Relaxed structures: ZrSiTe

One point defect at a time was put into ZrSiTe: Zr vacancy; Te interstitial; B interstitial. The perfect cell has 24 atoms. Its lattice was held, and the atoms relaxed.

ZrSiTe (P4/nmm), relaxed in PBEsol (VASP):
{"group": "P4/nmm", "origin": 2, "cell": {"a": 3.698, "c": 9.124}, "sites": [["Si", "2b", 0.25, 0.75, 0.5], ["Te", "2c", 0.25, 0.25, 0.1319], ["Zr", "2c", 0.25, 0.25, 0.7313]]}

A neutral Zr vacancy in ZrSiTe (P4/nmm), 24-atom cell, relaxed in PBEsol (VASP):
{"group": "I4mm", "cell": {"a": 7.396, "c": 18.247}, "sites": [["Si", "8d", 0, 0.2477, 0.499], ["Si", "8d", 0, 0.2481, 0.9981], ["Te", "2a", 0, 0, 0.1822], ["Te", "2a", 0, 0, 0.6885], ["Te", "4b", 0, 0.5, 0.1856], ["Te", "8c", 0.2423, 0.2423, 0.3216], ["Zr", "2a", 0, 0, 0.8771], ["Zr", "4b", 0, 0.5, 0.382], ["Zr", "8c", 0.2484, 0.2484, 0.6146]]}

A neutral Te interstitial in ZrSiTe (P4/nmm), 24-atom cell, relaxed in PBEsol (VASP):
25
Lattice="5.2296 0 -5.2296 -5.2296 0 -5.2296 0 9.1237 5.2296" pbc="T T T"
Te -1.275 1.297 -6.57
Zr 1.346 2.503 -6.555
Si 0.254 4.622 -5.26
Te -3.893 0.772 -3.951
Zr 3.94 2.503 -3.961
Zr 1.367 6.737 -3.982
Te -1.317 7.93 -3.998
Te 1.318 1.238 -3.933
Zr -1.306 2.562 -3.948
Si -3.983 3.385 -3.862
Si 2.645 4.622 -2.869
Si 0.059 4.618 -2.674
Si -2.448 4.651 -2.487
Si 5.119 4.679 -2.504
Zr 4.082 6.871 -1.467
Te -1.264 1.256 -1.351
Zr -1.221 6.747 -1.394
Te -3.803 7.985 -1.409
Zr 1.333 2.562 -1.309
Te 1.383 7.93 -1.298
Si -0.128 4.651 -0.167
Te 2.843 4.764 -0.228
Si -2.541 4.609 -0.074
Te -1.206 7.985 1.188
Zr 1.309 6.565 1.306

A neutral B interstitial in ZrSiTe (P4/nmm), 24-atom cell, relaxed in PBEsol (VASP):
{"group": "I4mm", "cell": {"a": 7.396, "c": 18.247}, "sites": [["B", "2a", 0, 0, 0.535], ["Si", "8d", 0, 0.2475, 0.9989], ["Si", "8d", 0, 0.2696, 0.4975], ["Te", "2a", 0, 0, 0.1794], ["Te", "2a", 0, 0, 0.6916], ["Te", "4b", 0, 0.5, 0.1805], ["Te", "8c", 0.2473, 0.2473, 0.3147], ["Zr", "2a", 0, 0, 0.3908], ["Zr", "2a", 0, 0, 0.883], ["Zr", "4b", 0, 0.5, 0.3829], ["Zr", "8c", 0.2456, 0.2456, 0.6123]]}
